Crystal record: Mg3La4Y (P4/mmm)

The starting structure is a calculated one from the Alexandria database (agm005985025).

Method
Our DFT code relaxed the cell in r2SCAN, with our DFT code's soft PAW datasets, plane waves to 500 eV, Gaussian smearing of 0.1 eV. That geometry also served for the hybrid HSE06 (our DFT code) and the hybrid HSEsol (our DFT code). A copy was also relaxed with PBEsol (our DFT code).

Computing times, on virtual CPUs of a shared AMD EPYC server
Method | k-points | One run
r2SCAN (our DFT code) | 9×9×2 | 58 s on 1 CPU
r2SCAN (VASP) | 9×9×2 | not given
PBEsol (our DFT code) | 9×9×2 | 36 s on 1 CPU
r2SCAN+SOC (our DFT code) | 9×9×2 | 73 s on 2 CPUs
MGGAC (VASP) | 9×9×2 | not given
HSE06 (our DFT code) | 9×9×2 | 74 s on 6 CPUs
HSEsol (our DFT code) | 9×9×2 | 74 s on 6 CPUs
One run is the wall time to compute the 8-atom cell from scratch, at fixed geometry with those k-points, plus any analysis of its bands, orbitals and charges, which differs between methods.

HSE06 tends to make a metal's bands too wide and its moments too large, so a GGA is often nearer to measurement. HSEsol tends to make a metal's bands too wide and its moments too large, so a GGA is often nearer to measurement. HSEsol is HSE06's screened hybrid on PBEsol in place of PBE. The density of states is a broadened average over interpolated bands, and can be 20% or more from the value at the Fermi level itself.

Structure
The crystal is tetragonal (P4/mmm). Its primitive cell in POSCAR format:
Mg3La4Y
1.0
3.9591 0 0
0 3.9591 0
0 0 16.659
Mg Y La
3 1 4
Direct
0.5 0.5 0.5
0.5 0.5 0.2601
0.5 0.5 0.7399
0.5 0.5 0
0 0 0.1425
0 0 0.8575
0 0 0.3805
0 0 0.6195

Properties
Property | Method and value
Formation energy (eV/atom) | r2SCAN gives −0.077, PBEsol gives −0.048
Volume per atom (Å³) | r2SCAN gives 32.64, PBEsol gives 30.80
Bulk modulus (GPa) | PBEsol gives 36
Density of states at E_F (states/eV per atom) | r2SCAN gives 1.18, HSE06 gives 1.02, PBEsol gives 1.17, HSEsol gives 1.02
Shear modulus (GPa) | PBEsol gives 20
Debye temperature from elasticity (K) | PBEsol gives 216
Highest phonon at Γ (cm⁻¹) | PBEsol gives 207

It has no band gap in r2SCAN. It has none in HSE06 or HSEsol either. The machine-learned potential PET-OMAD-S has no result, as it relaxes the parent to another structure.

Stability
At 0 K, PBEsol finds no imaginary vibration at the zone centre.